Computed properties of MoVGaC (P-3m1)

MoVGaC was derived from MoMnGaC (P-3m1) by replacing Mn by Cr, then replacing Cr by V.

Our DFT code relaxed the cell in r2SCAN, with our DFT code's soft PAW datasets, plane waves to 500 eV, Gaussian smearing of 0.1 eV. That geometry also served for the hybrid HSE06 (our DFT code). A copy was also relaxed with PBEsol (our DFT code).

Computing times, on virtual CPUs of a shared AMD EPYC server
Method | k-points | One run
r2SCAN (our DFT code) | 16×16×3 | 46 s on 1 CPU
r2SCAN (VASP) | 16×16×3 | not given
PBEsol (our DFT code) | 16×16×3 | 35 s on 1 CPU
r2SCAN+rVV10 (our DFT code) | 16×16×3 | 80 s on 2 CPUs
HSE06 (our DFT code) | 13×13×3 | 31 s on 6 CPUs
RPA@r2SCAN (VASP) | n/a | not given
One run is the wall time to compute the 8-atom cell from scratch, at fixed geometry with those k-points, plus any analysis of its bands, orbitals and charges, which differs between methods. The RPA's time for a cell covers about twenty starts of its program, on the primitive cell and several k-meshes, which count as one run.

The formation energy's elemental references include diamond-cubic C. HSE06 tends to make a metal's bands too wide and its moments too large, so a GGA is often nearer to measurement. The density of states is a broadened average over interpolated bands, and can be 20% or more from the value at the Fermi level itself.

{"space_group": "P-3m1 (No. 164)", "abc_angstrom": [2.977, 2.977, 13], "angles": [90, 90, 120], "sites": [["C", "1a", 0, 0, 0], ["C", "1b", 0, 0, 0.5], ["V", "2d", 0.3333, 0.6667, 0.4173], ["Ga", "2d", 0.6667, 0.3333, 0.2582], ["Mo", "2d", 0.3333, 0.6667, 0.094]]}

At 0 K, PBEsol finds no imaginary vibration at the zone centre. The RPA's numerical error is about 5 meV per atom in a crystal with a clear gap and 15 in one without, or at times three times that, so it doesn't resolve smaller differences. In RPA@r2SCAN (VASP), at the r2SCAN geometry, this crystal's formation energy from the elements is −0.354 eV/atom.

Property | Method and value
Formation energy (eV/atom) | r2SCAN gives −0.378, PBEsol gives −0.391
Volume per atom (Å³) | r2SCAN gives 12.48, PBEsol gives 12.26
Bulk modulus (GPa) | PBEsol gives 195
Density of states at E_F (states/eV per atom) | r2SCAN gives 0.47, HSE06 gives 0.32, PBEsol gives 0.49
Shear modulus (GPa) | PBEsol gives 115
Debye temperature from elasticity (K) | PBEsol gives 554

It has no band gap in r2SCAN, and the states at the Fermi level are mainly V d and Mo d. It has none in HSE06 either.